Relaxed structures: YPdZn

Films of YPdZn with (10-10) faces were cut to different thicknesses. Each has the bulk's composition, and bare surfaces. The in-plane lattice was held at the bulk's, and all atoms relaxed.

YPdZn (P-62m), relaxed in r2SCAN:
{"group": "P-62m", "cell": {"a": 7.214, "c": 3.894}, "sites": [["Pd", "1a", 0, 0, 0], ["Pd", "2d", "1/3", "2/3", 0.5], ["Y", "3f", 0, 0.4067, 0], ["Zn", "3g", 0, 0.7535, 0.5]]}

YPdZn (P-62m), relaxed in PBEsol:
{"group": "P-62m", "cell": {"a": 7.146, "c": 3.859}, "sites": [["Pd", "1a", 0, 0, 0], ["Pd", "2d", "1/3", "2/3", 0.5], ["Y", "3f", 0, 0.4064, 0], ["Zn", "3g", 0, 0.7521, 0.5]]}

YPdZn (P-62m), relaxed in r2SCAN+D3(BJ):
{"group": "P-62m", "cell": {"a": 7.171, "c": 3.867}, "sites": [["Pd", "1a", 0, 0, 0], ["Pd", "2d", "1/3", "2/3", 0.5], ["Y", "3f", 0, 0.4069, 0], ["Zn", "3g", 0, 0.7534, 0.5]]}

The (10-10) surface of YPdZn (P-62m), 6.2 Å film, relaxed in r2SCAN:
9
Lattice="7.2172 0 0 0 3.8917 0 0 0 18.0482" pbc="T T F"
Y 2.125 0 6.646
Pd 0.011 1.946 7.004
Zn 4.547 1.946 7.473
Pd 3.567 0 9.024
Y 6.57 0 9.024
Zn 1.759 1.946 9.024
Zn 4.547 1.946 10.575
Pd 0.011 1.946 11.044
Y 2.125 0 11.402

The (10-10) surface of YPdZn (P-62m), 6.2 Å film, relaxed in PBEsol:
9
Lattice="7.1464 0 0 0 3.8584 0 0 0 18.0482" pbc="T T F"
Y 2.09 0 6.666
Pd 0.013 1.929 7.021
Zn 4.511 1.929 7.477
Pd 3.534 0 9.024
Y 6.505 0 9.024
Zn 1.745 1.929 9.024
Zn 4.511 1.929 10.572
Pd 0.013 1.929 11.028
Y 2.09 0 11.383

The (10-10) surface of YPdZn (P-62m), 6.2 Å film, relaxed in r2SCAN+D3(BJ):
9
Lattice="7.1707 0 0 0 3.8679 0 0 0 18.0482" pbc="T T F"
Y 2.116 0 6.639
Pd 0.004 1.934 6.998
Zn 4.515 1.934 7.458
Pd 3.549 0 9.024
Y 6.528 0 9.024
Zn 1.749 1.934 9.024
Zn 4.515 1.934 10.59
Pd 0.004 1.934 11.05
Y 2.116 0 11.41

The (10-10) surface of YPdZn (P-62m), 12.5 Å film, relaxed in r2SCAN:
18
Lattice="7.2172 0 0 0 3.8917 0 0 0 24.2877" pbc="T T F"
Y 2.158 0 6.672
Pd 0.03 1.946 6.974
Zn 4.567 1.946 7.537
Pd 3.573 0 9.039
Y 6.584 0 8.993
Zn 1.783 1.946 9.05
Zn 4.507 1.946 10.555
Pd 7.178 1.946 11.118
Y 2.097 0 11.554
Y 5.705 0 12.733
Pd 3.57 1.946 13.17
Zn 0.899 1.946 13.733
Pd 7.181 0 15.249
Zn 5.391 1.946 15.237
Y 2.976 0 15.295
Zn 0.959 1.946 16.75
Pd 3.638 1.946 17.314
Y 5.767 0 17.616

The (10-10) surface of YPdZn (P-62m), 12.5 Å film, relaxed in PBEsol:
18
Lattice="7.1464 0 0 0 3.8584 0 0 0 24.2877" pbc="T T F"
Y 2.114 0 6.722
Pd 0.033 1.929 7.025
Zn 4.543 1.929 7.569
Y 6.519 0 9.028
Pd 3.541 0 9.056
Zn 1.766 1.929 9.085
Zn 4.457 1.929 10.579
Pd 7.108 1.929 11.124
Y 2.078 0 11.563
Y 5.651 0 12.725
Pd 3.534 1.929 13.164
Zn 0.884 1.929 13.709
Pd 7.114 0 15.232
Zn 5.339 1.929 15.203
Y 2.946 0 15.26
Zn 0.97 1.929 16.719
Pd 3.607 1.929 17.262
Y 5.687 0 17.566

The (10-10) surface of YPdZn (P-62m), 12.5 Å film, relaxed in r2SCAN+D3(BJ):
18
Lattice="7.1707 0 0 0 3.8679 0 0 0 24.2877" pbc="T T F"
Y 2.151 0 6.674
Pd 0.021 1.934 6.979
Zn 4.536 1.934 7.538
Y 6.544 0 9.003
Pd 3.55 0 9.053
Zn 1.772 1.934 9.059
Zn 4.478 1.934 10.564
Pd 7.134 1.934 11.122
Y 2.083 0 11.559
Y 5.669 0 12.729
Pd 3.549 1.934 13.166
Zn 0.892 1.934 13.724
Pd 7.136 0 15.235
Zn 5.357 1.934 15.228
Y 2.959 0 15.285
Zn 0.95 1.934 16.75
Pd 3.606 1.934 17.308
Y 5.736 0 17.614

The (10-10) surface of YPdZn (P-62m), 18.7 Å film, relaxed in r2SCAN:
27
Lattice="7.2172 0 0 0 3.8917 0 0 0 30.5271" pbc="T T F"
Y 2.166 0 6.671
Pd 0.044 1.946 6.968
Zn 4.587 1.946 7.545
Pd 3.579 0 9.031
Y 6.594 0 8.979
Zn 1.8 1.946 9.047
Zn 4.504 1.946 10.551
Pd 7.182 1.946 11.085
Y 2.1 0 11.559
Y 5.725 0 12.727
Pd 3.589 1.946 13.153
Zn 0.874 1.946 13.726
Y 2.94 0 15.264
Pd 7.203 0 15.264
Zn 5.412 1.946 15.264
Zn 0.874 1.946 16.801
Pd 3.589 1.946 17.375
Y 5.725 0 17.8
Y 2.1 0 18.968
Pd 7.182 1.946 19.443
Zn 4.504 1.946 19.976
Pd 3.579 0 21.496
Y 6.594 0 21.548
Zn 1.8 1.946 21.481
Zn 4.587 1.946 22.982
Pd 0.044 1.946 23.559
Y 2.166 0 23.857

The (10-10) surface of YPdZn (P-62m), 18.7 Å film, relaxed in PBEsol:
27
Lattice="7.1464 0 0 0 3.8584 0 0 0 30.5271" pbc="T T F"
Y 2.125 0 6.747
Pd 0.048 1.929 7.049
Zn 4.561 1.929 7.596
Y 6.527 0 9.043
Pd 3.55 0 9.074
Zn 1.781 1.929 9.11
Zn 4.456 1.929 10.602
Pd 7.111 1.929 11.126
Y 2.083 0 11.594
Y 5.669 0 12.751
Pd 3.556 1.929 13.177
Zn 0.869 1.929 13.73
Y 2.903 0 15.264
Pd 7.129 0 15.264
Zn 5.348 1.929 15.264
Zn 0.869 1.929 16.798
Pd 3.556 1.929 17.35
Y 5.669 0 17.777
Y 2.083 0 18.933
Pd 7.111 1.929 19.402
Zn 4.456 1.929 19.926
Zn 1.781 1.929 21.417
Pd 3.55 0 21.453
Y 6.527 0 21.484
Zn 4.561 1.929 22.931
Pd 0.048 1.929 23.478
Y 2.125 0 23.78

The (10-10) surface of YPdZn (P-62m), 18.7 Å film, relaxed in r2SCAN+D3(BJ):
27
Lattice="7.1707 0 0 0 3.8679 0 0 0 30.5271" pbc="T T F"
Y 2.16 0 6.695
Pd 0.035 1.934 6.993
Zn 4.554 1.934 7.563
Y 6.552 0 9.008
Pd 3.559 0 9.064
Zn 1.789 1.934 9.075
Zn 4.475 1.934 10.579
Pd 7.138 1.934 11.107
Y 2.085 0 11.582
Y 5.688 0 12.741
Pd 3.566 1.934 13.166
Zn 0.869 1.934 13.734
Y 2.922 0 15.264
Pd 7.154 0 15.264
Zn 5.375 1.934 15.264
Zn 0.869 1.934 16.793
Pd 3.566 1.934 17.362
Y 5.688 0 17.786
Y 2.085 0 18.945
Pd 7.138 1.934 19.42
Zn 4.475 1.934 19.948
Pd 3.559 0 21.463
Y 6.552 0 21.519
Zn 1.789 1.934 21.452
Zn 4.554 1.934 22.964
Pd 0.035 1.934 23.535
Y 2.16 0 23.832
